Relaxed structures: MnFe3

Biaxial strain was applied to MnFe3 in the (110) plane. Positive strain is tensile. Indices refer to the conventional cell of the ordered crystal (P4/mmm). On the cubic axes of the simpler crystal in which Mn and Fe aren't told apart, (110) is of the type {100}. The atoms and the rest of the lattice relaxed, so that the only stress is the imposed one.

MnFe3 (P4/mmm), spin-polarized, relaxed in PBE (GPAW):
{"group": "P4/mmm", "cell": {"a": 4.021, "c": 2.802}, "sites": [["Fe", "1a", 0, 0, 0], ["Fe", "2e", 0, 0.5, 0.5], ["Mn", "1c", 0.5, 0.5, 0]]}

MnFe3 (P4/mmm), spin-polarized, relaxed in RPBE (VASP):
{"group": "P4/mmm", "cell": {"a": 4.042, "c": 2.821}, "sites": [["Fe", "1a", 0, 0, 0], ["Fe", "2e", 0, 0.5, 0.5], ["Mn", "1c", 0.5, 0.5, 0]]}

MnFe3 (P4/mmm), -2% biaxial strain in the (110) plane, spin-polarized, relaxed in PBE (GPAW):
{"group": "Cmmm", "cell": {"a": 5.573, "b": 5.841, "c": 2.746}, "sites": [["Fe", "2a", 0, 0, 0], ["Fe", "4f", 0.25, 0.25, 0.5], ["Mn", "2b", 0, 0.5, 0]]}

MnFe3 (P4/mmm), -2% biaxial strain in the (110) plane, spin-polarized, relaxed in RPBE (VASP):
{"group": "Cmmm", "cell": {"a": 5.602, "b": 5.868, "c": 2.765}, "sites": [["Fe", "2a", 0, 0, 0], ["Fe", "4f", 0.25, 0.25, 0.5], ["Mn", "2b", 0, 0.5, 0]]}

MnFe3 (P4/mmm), -1% biaxial strain in the (110) plane, spin-polarized, relaxed in PBE (GPAW):
{"group": "Cmmm", "cell": {"a": 5.63, "b": 5.761, "c": 2.774}, "sites": [["Fe", "2a", 0, 0, 0], ["Fe", "4f", 0.25, 0.25, 0.5], ["Mn", "2b", 0, 0.5, 0]]}

MnFe3 (P4/mmm), -1% biaxial strain in the (110) plane, spin-polarized, relaxed in RPBE (VASP):
{"group": "Cmmm", "cell": {"a": 5.66, "b": 5.791, "c": 2.793}, "sites": [["Fe", "2a", 0, 0, 0], ["Fe", "4f", 0.25, 0.25, 0.5], ["Mn", "2b", 0, 0.5, 0]]}

MnFe3 (P4/mmm), +1% biaxial strain in the (110) plane, spin-polarized, relaxed in PBE (GPAW):
{"group": "Cmmm", "cell": {"a": 5.618, "b": 5.744, "c": 2.83}, "sites": [["Fe", "2a", 0, 0, 0], ["Fe", "4f", 0.25, 0.25, 0.5], ["Mn", "2b", 0, 0.5, 0]]}

MnFe3 (P4/mmm), +1% biaxial strain in the (110) plane, spin-polarized, relaxed in RPBE (VASP):
{"group": "Cmmm", "cell": {"a": 5.648, "b": 5.774, "c": 2.849}, "sites": [["Fe", "2a", 0, 0, 0], ["Fe", "4f", 0.25, 0.25, 0.5], ["Mn", "2b", 0, 0.5, 0]]}

MnFe3 (P4/mmm), +2% biaxial strain in the (110) plane, spin-polarized, relaxed in PBE (GPAW):
{"group": "Cmmm", "cell": {"a": 5.556, "b": 5.801, "c": 2.858}, "sites": [["Fe", "2a", 0, 0, 0], ["Fe", "4f", 0.25, 0.25, 0.5], ["Mn", "2b", 0, 0.5, 0]]}

MnFe3 (P4/mmm), +2% biaxial strain in the (110) plane, spin-polarized, relaxed in RPBE (VASP):
{"group": "Cmmm", "cell": {"a": 5.59, "b": 5.831, "c": 2.877}, "sites": [["Fe", "2a", 0, 0, 0], ["Fe", "4f", 0.25, 0.25, 0.5], ["Mn", "2b", 0, 0.5, 0]]}

MnFe3 (P4/mmm), +2% biaxial strain in the (110) plane, other dimensions held, spin-polarized, relaxed in PBE (GPAW):
{"group": "Cmmm", "cell": {"a": 5.687, "b": 5.801, "c": 2.858}, "sites": [["Fe", "2a", 0, 0, 0], ["Fe", "4f", 0.25, 0.25, 0.5], ["Mn", "2b", 0, 0.5, 0]]}

MnFe3 (P4/mmm), +2% biaxial strain in the (110) plane, other dimensions held, spin-polarized, relaxed in RPBE (VASP):
{"group": "Cmmm", "cell": {"a": 5.717, "b": 5.831, "c": 2.877}, "sites": [["Fe", "2a", 0, 0, 0], ["Fe", "4f", 0.25, 0.25, 0.5], ["Mn", "2b", 0, 0.5, 0]]}
